Crystal record: BeInAlTe3Se (P1)

BeInAlTe3Se was derived from BeInAlSe4 (I-4) by replacing 75% of the Se by Te in an ordered pattern.

Method
The DFT code relaxed the cell in PBEsol, with the DFT code's soft PAW datasets, plane waves to 420 eV, Gaussian smearing of 0.02 eV. That geometry also served for the hybrid HSE06. A copy was also relaxed with r2SCAN.

Computing times, on virtual CPUs of a shared AMD EPYC server
Method | k-points | One run
PBEsol | 7×7×7 | 3.5 min on 1 CPU
r2SCAN | 7×7×7 | 2.7 min on 1 CPU
HSE06 | 4×4×4 | 80 s on 2 CPUs
One run is the wall time to compute the 7-atom cell from scratch, at fixed geometry with those k-points, plus any analysis of its bands, orbitals and charges, which differs between methods.

Spin-orbit coupling is left out of the properties listed below, though the crystal holds Te.

Structure
{"space_group": "P1 (No. 1)", "abc_angstrom": [5.909, 5.919, 7.01], "angles": [114.75, 113.49, 91.45], "sites": [["Be", "1a", 0.9917, 0.0173, 0.0123], ["Al", "1a", 0.7594, 0.2529, 0.4908], ["Te", "1a", 0.6544, 0.6268, 0.7903], ["Se", "1a", 0.8563, 0.3363, 0.2186], ["Te", "1a", 0.1356, 0.1622, 0.7899], ["Te", "1a", 0.3596, 0.8681, 0.2016], ["In", "1a", 0.243, 0.7364, 0.4965]]}

Stability
At 0 K, PBEsol finds no imaginary vibration at the zone centre. Its PBEsol energy of mixing from BeInAlSe4 and BeInAlTe4 in the I-4 structure is +9 meV/atom.

Properties
Band gap (eV): PBEsol gives 0.90, HSE06 gives 1.68, r2SCAN gives 1.34
Formation energy (eV/atom): PBEsol gives −0.417, r2SCAN gives −0.583
Volume per atom (Å³): PBEsol gives 28.39, r2SCAN gives 29.40
Bulk modulus (GPa): PBEsol gives 37, r2SCAN gives 38

In PBEsol the gap is indirect; the valence edge is mainly Te p.